Relaxed structures: PbZrO3

In PbZrO3, one Pb atom in 8 (8-fold site) was replaced by Ag or Sb. All runs used one cell of 40 atoms, in which the atoms and the lattice relaxed.

PbZrO3 (Pbam), relaxed in r2SCAN:
{"group": "Pbam", "cell": {"a": 5.916, "b": 11.826, "c": 8.221}, "sites": [["O", "4e", 0, 0, 0.2964], ["O", "4f", 0, 0.5, 0.2688], ["O", "4g", 0.1985, 0.9034, 0], ["O", "4h", 0.2234, 0.8445, 0.5], ["O", "8i", 0.0327, 0.2383, 0.2204], ["Pb", "4g", 0.2029, 0.13, 0], ["Pb", "4h", 0.1938, 0.1242, 0.5], ["Zr", "8i", 0.2398, 0.3761, 0.2504]]}

PbZrO3 (Pbam), relaxed in PBEsol:
{"group": "Pbam", "cell": {"a": 5.876, "b": 11.771, "c": 8.177}, "sites": [["O", "4e", 0, 0, 0.2974], ["O", "4f", 0, 0.5, 0.2708], ["O", "4g", 0.1994, 0.9056, 0], ["O", "4h", 0.224, 0.8427, 0.5], ["O", "8i", 0.0326, 0.238, 0.2189], ["Pb", "4g", 0.2086, 0.1285, 0], ["Pb", "4h", 0.1991, 0.1237, 0.5], ["Zr", "8i", 0.2415, 0.3757, 0.2503]]}

PbZrO3 (Pbam), relaxed in r2SCAN+rVV10:
{"group": "Pbam", "cell": {"a": 5.881, "b": 11.8, "c": 8.19}, "sites": [["O", "4e", 0, 0, 0.298], ["O", "4f", 0, 0.5, 0.2704], ["O", "4g", 0.1977, 0.9053, 0], ["O", "4h", 0.2237, 0.8432, 0.5], ["O", "8i", 0.0332, 0.2378, 0.2189], ["Pb", "4g", 0.208, 0.1288, 0], ["Pb", "4h", 0.1993, 0.1232, 0.5], ["Zr", "8i", 0.2412, 0.3757, 0.2503]]}

Ag substituting for Pb (8-fold site) in PbZrO3 (Pbam), 1 in 8, spin-polarized, relaxed in r2SCAN:
40
Lattice="-5.8514 -0.0221 0 0 0 -8.2347 -0.0441 -11.6856 0" pbc="T T T"
O -2.909 -8.796 -6.596
O -0.043 -8.744 -6.548
O -0.365 -2.606 -6.415
O -3.29 -3.202 -6.312
O -2.661 -0.265 -6.262
Zr -4.471 -7.338 -6.167
Zr -1.474 -4.38 -6.182
Zr -4.325 -1.411 -6.167
Zr -1.479 -10.242 -6.121
O -5.754 -5.724 -6.01
O -2.818 -5.989 -5.793
O -5.684 -11.524 -5.746
Ag -4.402 -10.227 -4.117
O -1.856 -10.033 -4.117
O -4.225 -7.772 -4.117
Pb -1.789 -7.269 -4.117
Pb -4.178 -4.335 -4.117
O -1.566 -3.996 -4.117
O -4.563 -1.878 -4.117
Pb -1.134 -1.427 -4.117
O -5.684 -11.524 -2.489
O -2.818 -5.989 -2.442
O -5.754 -5.724 -2.225
Zr -1.479 -10.242 -2.113
Zr -4.471 -7.338 -2.067
Zr -1.474 -4.38 -2.053
Zr -4.325 -1.411 -2.067
O -2.661 -0.265 -1.973
O -3.29 -3.202 -1.923
O -0.365 -2.606 -1.82
O -0.043 -8.744 -1.687
O -2.909 -8.796 -1.639
O -1.152 -10.747 0
Pb -4.575 -10.15 0
Pb -1.737 -7.407 0
O -4.184 -6.899 0
O -1.811 -4.642 0
Pb -4.257 -4.394 0
Pb -1.221 -1.352 0
O -4.713 -1.183 0

Ag substituting for Pb (8-fold site) in PbZrO3 (Pbam), 1 in 8, spin-polarized, relaxed in PBEsol:
40
Lattice="-5.815 -0.0077 0 0 0 -8.1947 -0.0154 -11.612 0" pbc="T T T"
O -2.911 -8.755 -6.576
O -0.081 -8.629 -6.531
O -3.222 -3.164 -6.338
O -0.3 -2.616 -6.279
Zr -1.474 -10.185 -6.101
Zr -4.412 -7.288 -6.134
Zr -1.422 -4.349 -6.149
Zr -4.322 -1.405 -6.137
O -2.616 -0.284 -6.15
O -5.675 -5.664 -5.908
O -2.77 -5.954 -5.758
O -5.554 -11.349 -5.723
Ag -4.435 -10.142 -4.097
O -1.814 -9.889 -4.097
O -4.191 -7.767 -4.097
Pb -1.704 -7.251 -4.097
Pb -4.12 -4.311 -4.097
O -1.618 -3.935 -4.097
O -4.45 -1.837 -4.097
Pb -1.179 -1.482 -4.097
O -5.554 -11.349 -2.471
O -2.77 -5.954 -2.437
O -5.675 -5.664 -2.287
Zr -1.474 -10.185 -2.094
Zr -4.412 -7.288 -2.061
Zr -4.322 -1.405 -2.058
Zr -1.422 -4.349 -2.046
O -2.616 -0.284 -2.045
O -3.222 -3.164 -1.857
O -0.3 -2.616 -1.916
O -0.081 -8.629 -1.663
O -2.911 -8.755 -1.618
O -1.176 -10.638 0
Pb -4.589 -10.112 0
Pb -1.683 -7.385 0
O -4.167 -6.818 0
O -1.707 -4.631 0
Pb -4.221 -4.346 0
Pb -1.366 -1.405 0
O -4.671 -1.16 0

Ag substituting for Pb (8-fold site) in PbZrO3 (Pbam), 1 in 8, spin-polarized, relaxed in r2SCAN+rVV10:
40
Lattice="-5.8204 -0.022 0 0 0 -8.2082 -0.0438 -11.6496 0" pbc="T T T"
O -2.901 -8.774 -6.587
O -0.056 -8.703 -6.534
O -0.372 -2.584 -6.388
O -3.279 -3.199 -6.296
O -2.634 -0.281 -6.257
Zr -1.47 -4.363 -6.163
Zr -1.467 -10.212 -6.103
Zr -4.436 -7.321 -6.147
Zr -4.315 -1.412 -6.147
O -5.71 -5.696 -5.976
O -2.79 -5.976 -5.763
O -5.634 -11.465 -5.727
Ag -4.358 -10.203 -4.104
O -1.87 -10.002 -4.104
O -4.2 -7.758 -4.104
Pb -1.744 -7.251 -4.104
Pb -4.184 -4.344 -4.104
O -1.543 -3.963 -4.104
O -4.548 -1.878 -4.104
Pb -1.157 -1.442 -4.104
O -5.634 -11.465 -2.481
O -2.79 -5.976 -2.445
O -5.71 -5.696 -2.232
Zr -1.467 -10.212 -2.105
Zr -4.436 -7.321 -2.061
Zr -4.315 -1.412 -2.061
Zr -1.47 -4.363 -2.046
O -2.634 -0.281 -1.951
O -3.279 -3.199 -1.912
O -0.372 -2.584 -1.82
O -0.056 -8.703 -1.674
O -2.901 -8.774 -1.621
O -1.149 -10.711 0
Pb -4.535 -10.137 0
Pb -1.7 -7.381 0
O -4.162 -6.857 0
O -1.796 -4.632 0
Pb -4.262 -4.384 0
Pb -1.252 -1.345 0
O -4.7 -1.177 0

Sb substituting for Pb (8-fold site) in PbZrO3 (Pbam), 1 in 8, relaxed in r2SCAN:
40
Lattice="-5.9009 0.0072 0 0 0 -8.2469 0.0146 -11.7691 0" pbc="T T T"
O -5.88 -8.816 -6.545
O -2.914 -8.842 -6.511
O -3.202 -3.163 -6.422
O -2.67 -0.256 -6.263
Zr -1.546 -10.276 -6.174
Zr -4.501 -7.333 -6.171
Zr -1.406 -4.398 -6.193
O -0.223 -2.699 -6.175
Zr -4.379 -1.488 -6.199
O -5.787 -5.754 -6.037
O -2.796 -6.002 -5.922
O -5.631 -11.565 -5.659
Sb -4.767 -10.509 -4.123
O -1.569 -10.082 -4.123
O -4.202 -7.565 -4.123
Pb -1.827 -7.278 -4.123
Pb -4.146 -4.316 -4.123
O -1.742 -4.064 -4.123
O -4.122 -1.809 -4.123
Pb -1.52 -1.527 -4.123
O -5.631 -11.565 -2.588
O -2.796 -6.002 -2.325
O -5.787 -5.754 -2.21
Zr -1.546 -10.276 -2.073
Zr -4.501 -7.333 -2.076
Zr -1.406 -4.398 -2.054
O -0.223 -2.699 -2.072
Zr -4.379 -1.488 -2.047
O -2.67 -0.256 -1.984
O -3.202 -3.163 -1.825
O -5.88 -8.816 -1.702
O -2.914 -8.842 -1.736
O -1.101 -10.761 0
Pb -4.695 -10.154 0
Pb -1.769 -7.364 0
O -4.165 -6.976 0
O -1.689 -4.65 0
Pb -4.177 -4.418 0
Pb -1.41 -1.376 0
O -4.758 -1.189 0

Sb substituting for Pb (8-fold site) in PbZrO3 (Pbam), 1 in 8, relaxed in PBEsol:
40
Lattice="-5.862 0.0009 0 0 0 -8.206 0.002 -11.7056 0" pbc="T T T"
O -2.927 -8.816 -6.493
O -0.008 -8.758 -6.506
O -3.187 -3.153 -6.401
Zr -1.54 -10.229 -6.151
Zr -1.41 -4.372 -6.159
O -0.228 -2.679 -6.168
Zr -4.364 -1.483 -6.168
O -2.646 -0.269 -6.217
Zr -4.469 -7.303 -6.141
O -5.734 -5.712 -5.976
O -2.771 -5.987 -5.888
O -5.596 -11.488 -5.648
Sb -4.735 -10.408 -4.103
O -1.562 -10.018 -4.103
O -4.178 -7.575 -4.103
Pb -1.778 -7.261 -4.103
Pb -4.144 -4.325 -4.103
O -1.73 -4.032 -4.103
O -4.101 -1.795 -4.103
Pb -1.543 -1.49 -4.103
O -5.596 -11.488 -2.558
O -2.771 -5.987 -2.318
O -5.734 -5.712 -2.23
Zr -1.54 -10.229 -2.054
Zr -4.469 -7.303 -2.065
Zr -1.41 -4.372 -2.046
O -0.228 -2.679 -2.038
Zr -4.364 -1.483 -2.038
O -2.646 -0.269 -1.988
O -3.187 -3.153 -1.805
O -2.927 -8.816 -1.713
O -0.008 -8.758 -1.7
O -1.12 -10.703 0
Pb -4.65 -10.128 0
Pb -1.74 -7.322 0
O -4.159 -6.923 0
O -1.664 -4.651 0
Pb -4.196 -4.413 0
Pb -1.421 -1.397 0
O -4.722 -1.153 0

Sb substituting for Pb (8-fold site) in PbZrO3 (Pbam), 1 in 8, relaxed in r2SCAN+rVV10:
40
Lattice="-5.8728 0.0027 0 0 0 -8.221 0.0055 -11.7352 0" pbc="T T T"
O -2.917 -8.825 -6.507
O 0.004 -8.788 -6.533
O -3.196 -3.162 -6.409
Zr -1.542 -10.251 -6.157
Zr -4.477 -7.32 -6.153
Zr -1.41 -4.385 -6.174
O -0.231 -2.684 -6.155
Zr -4.366 -1.488 -6.179
O -2.656 -0.262 -6.244
O -5.753 -5.733 -6.004
O -2.78 -5.993 -5.894
O -5.607 -11.524 -5.642
Sb -4.736 -10.466 -4.111
O -1.573 -10.039 -4.111
O -4.177 -7.56 -4.111
Pb -1.791 -7.263 -4.111
Pb -4.15 -4.326 -4.111
O -1.739 -4.043 -4.111
O -4.104 -1.808 -4.111
Pb -1.516 -1.523 -4.111
O -5.607 -11.524 -2.579
O -2.78 -5.993 -2.327
O -5.753 -5.733 -2.217
Zr -1.542 -10.251 -2.064
Zr -4.477 -7.32 -2.068
O -0.231 -2.684 -2.066
Zr -1.41 -4.385 -2.047
Zr -4.366 -1.488 -2.042
O -2.656 -0.262 -1.977
O -3.196 -3.162 -1.813
O -2.917 -8.825 -1.714
O 0.004 -8.788 -1.688
O -1.104 -10.738 0
Pb -4.66 -10.148 0
Pb -1.74 -7.342 0
O -4.151 -6.936 0
O -1.684 -4.652 0
Pb -4.192 -4.417 0
Pb -1.421 -1.383 0
O -4.743 -1.177 0
